Crystal record: BiSb3S4O4 (Amm2)

This crystal was built from BiSO (I4/mmm) by replacing 75% of the Bi by Sb in an ordered pattern.

Method
The geometry is from r2SCAN (500 eV cutoff) under symmetry constraints. Values from PBEsol, the machine-learned potential MACE-MPA-0 and the hybrid HSE06 follow a separate relaxation.

Computing times, on virtual CPUs of a shared AMD EPYC server
Method | k-points | One run
r2SCAN | 6×6×6 | 94 s on 1 CPU
PBEsol | 6×6×6 | 59 s on 1 CPU
r2SCAN (second run) | 6×6×6 | 76 s on 1 CPU
HSE06 | 6×6×6 | 68 s on 8 CPUs
MACE-MPA-0 | n/a | under 1 s on 1 CPU
One run is the wall time to compute the 12-atom cell from scratch, at fixed geometry with those k-points, plus any analysis of its bands, orbitals and charges, which differs between methods.

A machine-learned potential finds that this structure, once disturbed, distorts and gains at least 15 meV per atom. The formation energy's elemental references include the S8 molecule. The density of states is a broadened average over interpolated bands, and can be 20% or more from the value at the Fermi level itself.

Structure
The crystal is orthorhombic (Amm2). Its primitive cell in POSCAR format:
BiSb3S4O4
1.0
-3.8479 3.8479 0
-3.8493 -3.8493 0
1.9246 1.9246 7.2371
O S Sb Bi
4 4 3 1
Direct
0.7546 0.4955 0.5036
0.2454 0.0081 0.5036
0.7546 0.0081 0.5036
0.2454 0.4955 0.5036
0 0.4301 0.8602
0.5 0.9256 0.8513
0.5 0.0679 0.1357
0 0.572 0.144
0 0.1721 0.3442
0.5 0.3336 0.6671
0 0.8368 0.6736
0.5 0.6547 0.3094

Properties
Property | r2SCAN | PBEsol | MACE-MPA-0 | HSE06
Formation energy (eV/atom) | −0.762 | −0.784 | −0.828 | −0.638
Volume per atom (Å³) | 17.87 | 17.49 | 17.94 | 17.73
Density of states within 0.4 eV of E_F (states/eV per atom) | 0.07 | 0.10 | n/a | n/a

It has no band gap in r2SCAN.

Stability
At 0 K, r2SCAN finds it unstable, with imaginary vibration at the zone centre (down to 105i cm⁻¹).